Relaxed structures: Ga2BN2P

In Ga2BN2P, a fraction x of the P atoms was replaced by As. Every composition used one cell of 12 atoms with 2 of these sites, and the atoms and the lattice relaxed.

Ga2BN2P (Imm2), relaxed in HSE06 (our DFT code):
{"group": "Imm2", "cell": {"a": 3.199, "b": 9.281, "c": 4.673}, "sites": [["B", "2a", 0, 0, 0.06], ["Ga", "4d", 0, 0.3206, 0.9671], ["N", "4d", 0, 0.1495, 0.2239], ["P", "2b", 0, 0.5, 0.3081]]}

Ga2BN2P (Imm2), relaxed in PBEsol (our DFT code):
{"group": "Imm2", "cell": {"a": 3.196, "b": 9.28, "c": 4.669}, "sites": [["B", "2a", 0, 0, 0.0597], ["Ga", "4d", 0, 0.3206, 0.9678], ["N", "4d", 0, 0.1491, 0.2234], ["P", "2b", 0, 0.5, 0.3078]]}

Ga2BN2P (started in Imm2), relaxed in r2SCAN+rVV10 (VASP):
{"group": "Cm", "cell": {"a": 5.656, "b": 9.301, "c": 3.199, "beta": 124.43}, "sites": [["B", "2a", 0.0587, 0, 0.0586], ["Ga", "4b", 0.4684, 0.1789, 0.9684], ["N", "4b", 0.2239, 0.1496, 0.2239], ["P", "2a", 0.3067, 0.5, 0.3067]]}

Ga4B2N4AsP (Cm), relaxed in PBEsol (our DFT code):
{"group": "Cm", "cell": {"a": 5.712, "b": 9.321, "c": 5.712, "beta": 111.19}, "sites": [["As", "2a", 0.1514, 0.5, 0.8485], ["B", "2a", 0.0275, 0.5, 0.4619], ["B", "2a", 0.0383, 0, 0.9724], ["Ga", "4b", 0.4798, 0.1843, 0.019], ["Ga", "4b", 0.4845, 0.3211, 0.5166], ["N", "4b", 0.112, 0.35, 0.3878], ["N", "4b", 0.1122, 0.1487, 0.888], ["P", "2a", 0.1558, 0, 0.3444]]}

Ga4B2N4AsP (Cm), relaxed in r2SCAN+rVV10 (VASP):
{"group": "Cm", "cell": {"a": 5.712, "b": 9.343, "c": 5.709, "beta": 111.06}, "sites": [["As", "2a", 0.1513, 0.5, 0.8496], ["B", "2a", 0.0271, 0.5, 0.4626], ["B", "2a", 0.0385, 0, 0.9734], ["Ga", "4b", 0.48, 0.1838, 0.0183], ["Ga", "4b", 0.4842, 0.3218, 0.516], ["N", "4b", 0.112, 0.3495, 0.3876], ["N", "4b", 0.1126, 0.149, 0.8878], ["P", "2a", 0.1556, 0, 0.3454]]}

Ga2BN2As (Imm2), relaxed in HSE06 (our DFT code):
{"group": "Imm2", "cell": {"a": 3.262, "b": 9.359, "c": 4.761}, "sites": [["As", "2a", 0, 0, 0.3064], ["B", "2b", 0, 0.5, 0.072], ["Ga", "4d", 0, 0.1836, 0.9604], ["N", "4d", 0, 0.35, 0.2254]]}

Ga2BN2As (Imm2), relaxed in PBEsol (our DFT code):
{"group": "Imm2", "cell": {"a": 3.261, "b": 9.358, "c": 4.757}, "sites": [["As", "2b", 0, 0.5, 0.3062], ["B", "2a", 0, 0, 0.072], ["Ga", "4d", 0, 0.3163, 0.9609], ["N", "4d", 0, 0.1496, 0.225]]}

Ga2BN2As (Imm2), relaxed in r2SCAN (our DFT code):
{"group": "Imm2", "cell": {"a": 3.269, "b": 9.385, "c": 4.756}, "sites": [["As", "2b", 0, 0.5, 0.3051], ["B", "2a", 0, 0, 0.0712], ["Ga", "4d", 0, 0.3168, 0.9615], ["N", "4d", 0, 0.15, 0.2254]]}
